BiSbCl3I3 (P3)

The starting structure is that of BiI3 (P-31m), with half of the I replaced by Cl and half of the Bi replaced by Sb in one ordered arrangement.

We optimised the atoms and lattice with plane-wave PBE+D3(BJ) in VASP, keeping the symmetry. We then ran G0W0@PBE (VASP) on the result. For comparison we relaxed it with the machine-learned potential MACE-MPA-0+D3(BJ).

Computing times, on virtual CPUs of a shared server
Method | k-points | One run
PBE+D3(BJ) (VASP) | 4×4×4 | not given
r2SCAN+D3(BJ) (GPAW) | 4×4×4 | 4.6 min on 2 CPUs
HSE06@PBE (GPAW) | 2×2×2 | 51 s on 2 CPUs
G0W0@PBE (VASP) | 2×2×2 | not given
MACE-MPA-0+D3(BJ) | n/a | under 1 s on 1 CPU
One run is the wall time to compute the 8-atom cell from scratch, at fixed geometry with those k-points, plus any analysis of its bands, orbitals and charges, which differs between methods.

The G0W0@PBE gap is rough, as its k-mesh is coarse. Spin-orbit coupling is left out of the properties listed below, though the crystal holds Bi and I. The formation energy's elemental references include the I2 molecule.

The crystal is trigonal (P3). Its primitive cell in fractional coordinates:
a, b, c = 7.202, 7.202, 6.41 Å; α, β, γ = 90°, 90°, 120°
Cl 0.6825 0.6558 0.7509
Cl 0.3442 0.0267 0.7509
Cl 0.9733 0.3175 0.7509
Sb 0.6667 0.3333 0.9821
I 0.3356 0.3392 0.2633
I 0.0036 0.6644 0.2633
I 0.6608 0.9964 0.2633
Bi 0 0 0.9755

At 0 K, PBE+D3(BJ) finds no imaginary vibration at the zone centre.

Property | Method and value
Band gap (eV) | PBE+D3(BJ) gives 2.18, G0W0@PBE gives 3.16
Formation energy (eV/atom) | PBE+D3(BJ) gives −0.858, MACE-MPA-0+D3(BJ) gives −0.937
Volume per atom (Å³) | PBE+D3(BJ) gives 35.99, MACE-MPA-0+D3(BJ) gives 37.54
Mean static permittivity | PBE+D3(BJ) gives 17.1
Bulk modulus (GPa) | PBE+D3(BJ) gives 10, MACE-MPA-0+D3(BJ) gives 7
Harmonic-mean electron mass (m_e) | PBE+D3(BJ) gives 0.464

In PBE+D3(BJ) the gap is nearly direct; the valence edge is mainly I p and Cl p; the conduction edge is mainly Bi p and Sb p.